Relaxed structures: Ti3Cr2C2N3

Hydrostatic pressure was applied to Ti3Cr2C2N3. The atoms and the lattice relaxed at each pressure.

Ti3Cr2C2N3 (I4mm), spin-polarized, relaxed in PBEsol (VASP):
{"group": "I4mm", "cell": {"a": 2.948, "c": 20.89}, "sites": [["C", "2a", 0, 0, 0.3995], ["C", "2a", 0, 0, 0.9985], ["Cr", "2a", 0, 0, 0.7002], ["Cr", "2a", 0, 0, 0.9019], ["N", "2a", 0, 0, 0.1999], ["N", "2a", 0, 0, 0.6021], ["N", "2a", 0, 0, 0.7989], ["Ti", "2a", 0, 0, 0.1011], ["Ti", "2a", 0, 0, 0.299], ["Ti", "2a", 0, 0, 0.4989]]}

Ti3Cr2C2N3 (I4mm), spin-polarized, relaxed in vdW-DF2 (VASP) (doubtful):
{"group": "I4mm", "cell": {"a": 3.051, "c": 21.498}, "sites": [["C", "2a", 0, 0, 0.3992], ["C", "2a", 0, 0, 0.9991], ["Cr", "2a", 0, 0, 0.6998], ["Cr", "2a", 0, 0, 0.9022], ["N", "2a", 0, 0, 0.1997], ["N", "2a", 0, 0, 0.6018], ["N", "2a", 0, 0, 0.7989], ["Ti", "2a", 0, 0, 0.0995], ["Ti", "2a", 0, 0, 0.3021], ["Ti", "2a", 0, 0, 0.4976]]}

Ti3Cr2C2N3 (I4mm), at 4 GPa, spin-polarized, relaxed in PBEsol (VASP):
{"group": "I4mm", "cell": {"a": 2.932, "c": 20.795}, "sites": [["C", "2a", 0, 0, 0.3995], ["C", "2a", 0, 0, 0.9985], ["Cr", "2a", 0, 0, 0.7003], ["Cr", "2a", 0, 0, 0.9021], ["N", "2a", 0, 0, 0.1998], ["N", "2a", 0, 0, 0.6021], ["N", "2a", 0, 0, 0.7989], ["Ti", "2a", 0, 0, 0.101], ["Ti", "2a", 0, 0, 0.2989], ["Ti", "2a", 0, 0, 0.4989]]}

Ti3Cr2C2N3 (I4mm), at 4 GPa, spin-polarized, relaxed in vdW-DF2 (VASP) (doubtful):
{"group": "I4mm", "cell": {"a": 3.033, "c": 21.372}, "sites": [["C", "2a", 0, 0, 0.3992], ["C", "2a", 0, 0, 0.9991], ["Cr", "2a", 0, 0, 0.6998], ["Cr", "2a", 0, 0, 0.9021], ["N", "2a", 0, 0, 0.1999], ["N", "2a", 0, 0, 0.6018], ["N", "2a", 0, 0, 0.7989], ["Ti", "2a", 0, 0, 0.0997], ["Ti", "2a", 0, 0, 0.3017], ["Ti", "2a", 0, 0, 0.4978]]}

Ti3Cr2C2N3 (I4mm), at 4 GPa, spin-polarized, relaxed in r2SCAN (VASP) (doubtful):
{"group": "I4mm", "cell": {"a": 2.984, "c": 21.038}, "sites": [["C", "2a", 0, 0, 0.3989], ["C", "2a", 0, 0, 0.9996], ["Cr", "2a", 0, 0, 0.7], ["Cr", "2a", 0, 0, 0.9014], ["N", "2a", 0, 0, 0.1996], ["N", "2a", 0, 0, 0.602], ["N", "2a", 0, 0, 0.7989], ["Ti", "2a", 0, 0, 0.0993], ["Ti", "2a", 0, 0, 0.3026], ["Ti", "2a", 0, 0, 0.4977]]}

Ti3Cr2C2N3 (I4mm), at 8 GPa, spin-polarized, relaxed in PBEsol (VASP):
{"group": "I4mm", "cell": {"a": 2.92, "c": 20.703}, "sites": [["C", "2a", 0, 0, 0.3995], ["C", "2a", 0, 0, 0.9985], ["Cr", "2a", 0, 0, 0.7004], ["Cr", "2a", 0, 0, 0.9019], ["N", "2a", 0, 0, 0.1998], ["N", "2a", 0, 0, 0.6021], ["N", "2a", 0, 0, 0.799], ["Ti", "2a", 0, 0, 0.1009], ["Ti", "2a", 0, 0, 0.2989], ["Ti", "2a", 0, 0, 0.499]]}

Ti3Cr2C2N3 (I4mm), at 8 GPa, spin-polarized, relaxed in vdW-DF2 (VASP) (doubtful):
{"group": "I4mm", "cell": {"a": 3.016, "c": 21.259}, "sites": [["C", "2a", 0, 0, 0.3993], ["C", "2a", 0, 0, 0.999], ["Cr", "2a", 0, 0, 0.6998], ["Cr", "2a", 0, 0, 0.9019], ["N", "2a", 0, 0, 0.2], ["N", "2a", 0, 0, 0.6018], ["N", "2a", 0, 0, 0.799], ["Ti", "2a", 0, 0, 0.0999], ["Ti", "2a", 0, 0, 0.3014], ["Ti", "2a", 0, 0, 0.4979]]}

Ti3Cr2C2N3 (I4mm), at 8 GPa, spin-polarized, relaxed in r2SCAN (VASP) (doubtful):
{"group": "I4mm", "cell": {"a": 2.97, "c": 20.942}, "sites": [["C", "2a", 0, 0, 0.399], ["C", "2a", 0, 0, 0.9996], ["Cr", "2a", 0, 0, 0.6999], ["Cr", "2a", 0, 0, 0.9014], ["N", "2a", 0, 0, 0.1997], ["N", "2a", 0, 0, 0.602], ["N", "2a", 0, 0, 0.7989], ["Ti", "2a", 0, 0, 0.0994], ["Ti", "2a", 0, 0, 0.3024], ["Ti", "2a", 0, 0, 0.4978]]}

Ti3Cr2C2N3 (I4mm), at 12 GPa, spin-polarized, relaxed in PBEsol (VASP):
{"group": "I4mm", "cell": {"a": 2.908, "c": 20.615}, "sites": [["C", "2a", 0, 0, 0.3995], ["C", "2a", 0, 0, 0.9985], ["Cr", "2a", 0, 0, 0.7005], ["Cr", "2a", 0, 0, 0.9018], ["N", "2a", 0, 0, 0.1999], ["N", "2a", 0, 0, 0.6021], ["N", "2a", 0, 0, 0.7991], ["Ti", "2a", 0, 0, 0.1009], ["Ti", "2a", 0, 0, 0.2988], ["Ti", "2a", 0, 0, 0.499]]}

Ti3Cr2C2N3 (I4mm), at 12 GPa, spin-polarized, relaxed in vdW-DF2 (VASP) (doubtful):
{"group": "I4mm", "cell": {"a": 3.001, "c": 21.157}, "sites": [["C", "2a", 0, 0, 0.3993], ["C", "2a", 0, 0, 0.999], ["Cr", "2a", 0, 0, 0.6999], ["Cr", "2a", 0, 0, 0.9018], ["N", "2a", 0, 0, 0.2], ["N", "2a", 0, 0, 0.6018], ["N", "2a", 0, 0, 0.799], ["Ti", "2a", 0, 0, 0.1], ["Ti", "2a", 0, 0, 0.3011], ["Ti", "2a", 0, 0, 0.498]]}

Ti3Cr2C2N3 (I4mm), at 12 GPa, spin-polarized, relaxed in r2SCAN (VASP) (doubtful):
{"group": "I4mm", "cell": {"a": 2.958, "c": 20.849}, "sites": [["C", "2a", 0, 0, 0.399], ["C", "2a", 0, 0, 0.9995], ["Cr", "2a", 0, 0, 0.7], ["Cr", "2a", 0, 0, 0.9013], ["N", "2a", 0, 0, 0.1997], ["N", "2a", 0, 0, 0.602], ["N", "2a", 0, 0, 0.7989], ["Ti", "2a", 0, 0, 0.0994], ["Ti", "2a", 0, 0, 0.3023], ["Ti", "2a", 0, 0, 0.4979]]}
